Relaxed structures: KLiZnO2

A uniaxial stress strained KLiZnO2 along [001]. Positive strain is tensile. The atoms and the rest of the lattice relaxed, so that the only stress is the imposed one.

KLiZnO2 (C2/m), relaxed in r2SCAN (VASP):
{"group": "C2/m", "cell": {"a": 10.765, "b": 3.335, "c": 8.205, "beta": 120.05}, "sites": [["K", "4i", 0.1629, 0, 0.1304], ["Li", "4i", 0.1587, 0.5, 0.4447], ["O", "4i", 0.0368, 0.5, 0.8054], ["O", "4i", 0.1621, 0, 0.562], ["Zn", "4i", 0.044, 0, 0.6827]]}

KLiZnO2 (C2/m), relaxed in PBEsol (Quantum ESPRESSO):
{"group": "C2/m", "cell": {"a": 10.748, "b": 3.324, "c": 8.156, "beta": 120.23}, "sites": [["K", "4i", 0.1634, 0, 0.1304], ["Li", "4i", 0.1579, 0.5, 0.444], ["O", "4i", 0.0382, 0.5, 0.808], ["O", "4i", 0.1629, 0, 0.5631], ["Zn", "4i", 0.0448, 0, 0.6837]]}

KLiZnO2 (C2/m), +1.2% uniaxial strain along [001], relaxed in r2SCAN (VASP):
{"group": "C2/m", "cell": {"a": 10.766, "b": 3.329, "c": 8.304, "beta": 120.39}, "sites": [["K", "4i", 0.1629, 0, 0.1304], ["Li", "4i", 0.1588, 0.5, 0.4455], ["O", "4i", 0.0372, 0.5, 0.8043], ["O", "4i", 0.1621, 0, 0.5625], ["Zn", "4i", 0.0441, 0, 0.682]]}

KLiZnO2 (C2/m), +1.2% uniaxial strain along [001], relaxed in PBEsol (Quantum ESPRESSO):
{"group": "C2/m", "cell": {"a": 10.749, "b": 3.317, "c": 8.254, "beta": 120.54}, "sites": [["K", "4i", 0.1635, 0, 0.1302], ["Li", "4i", 0.1581, 0.5, 0.4443], ["O", "4i", 0.0385, 0.5, 0.8069], ["O", "4i", 0.1629, 0, 0.5635], ["Zn", "4i", 0.0449, 0, 0.6828]]}

KLiZnO2 (C2/m), +2.4% uniaxial strain along [001], relaxed in r2SCAN (VASP):
{"group": "C2/m", "cell": {"a": 10.77, "b": 3.322, "c": 8.402, "beta": 120.72}, "sites": [["K", "4i", 0.163, 0, 0.1305], ["Li", "4i", 0.1589, 0.5, 0.4457], ["O", "4i", 0.0376, 0.5, 0.8032], ["O", "4i", 0.1622, 0, 0.5628], ["Zn", "4i", 0.0442, 0, 0.6811]]}

KLiZnO2 (C2/m), +2.4% uniaxial strain along [001], relaxed in PBEsol (Quantum ESPRESSO):
{"group": "C2/m", "cell": {"a": 10.751, "b": 3.312, "c": 8.352, "beta": 120.85}, "sites": [["K", "4i", 0.1638, 0, 0.1302], ["Li", "4i", 0.1583, 0.5, 0.4445], ["O", "4i", 0.0389, 0.5, 0.8057], ["O", "4i", 0.1629, 0, 0.5638], ["Zn", "4i", 0.0448, 0, 0.6818]]}

KLiZnO2 (C2/m), +3.6% uniaxial strain along [001], relaxed in r2SCAN (VASP):
{"group": "C2/m", "cell": {"a": 10.78, "b": 3.316, "c": 8.501, "beta": 121.02}, "sites": [["K", "4i", 0.1632, 0, 0.1307], ["Li", "4i", 0.1589, 0.5, 0.4444], ["O", "4i", 0.0381, 0.5, 0.8019], ["O", "4i", 0.1621, 0, 0.5627], ["Zn", "4i", 0.0443, 0, 0.6797]]}

KLiZnO2 (C2/m), +3.6% uniaxial strain along [001], relaxed in PBEsol (Quantum ESPRESSO):
{"group": "C2/m", "cell": {"a": 10.754, "b": 3.307, "c": 8.449, "beta": 121.13}, "sites": [["K", "4i", 0.164, 0, 0.1305], ["Li", "4i", 0.1585, 0.5, 0.4449], ["O", "4i", 0.0392, 0.5, 0.8043], ["O", "4i", 0.1629, 0, 0.5641], ["Zn", "4i", 0.0448, 0, 0.6808]]}

KLiZnO2 (C2/m), +3.6% uniaxial strain along [001], other dimensions held, relaxed in r2SCAN (VASP):
{"group": "C2/m", "cell": {"a": 10.864, "b": 3.335, "c": 8.501, "beta": 120.94}, "sites": [["K", "4i", 0.1635, 0, 0.1311], ["Li", "4i", 0.1588, 0.5, 0.4453], ["O", "4i", 0.0379, 0.5, 0.8005], ["O", "4i", 0.1619, 0, 0.5625], ["Zn", "4i", 0.0441, 0, 0.6793]]}

KLiZnO2 (C2/m), +3.6% uniaxial strain along [001], other dimensions held, relaxed in PBEsol (Quantum ESPRESSO):
{"group": "C2/m", "cell": {"a": 10.847, "b": 3.324, "c": 8.449, "beta": 121.12}, "sites": [["K", "4i", 0.1646, 0, 0.1306], ["Li", "4i", 0.1584, 0.5, 0.4452], ["O", "4i", 0.0391, 0.5, 0.803], ["O", "4i", 0.1627, 0, 0.564], ["Zn", "4i", 0.0444, 0, 0.6801]]}
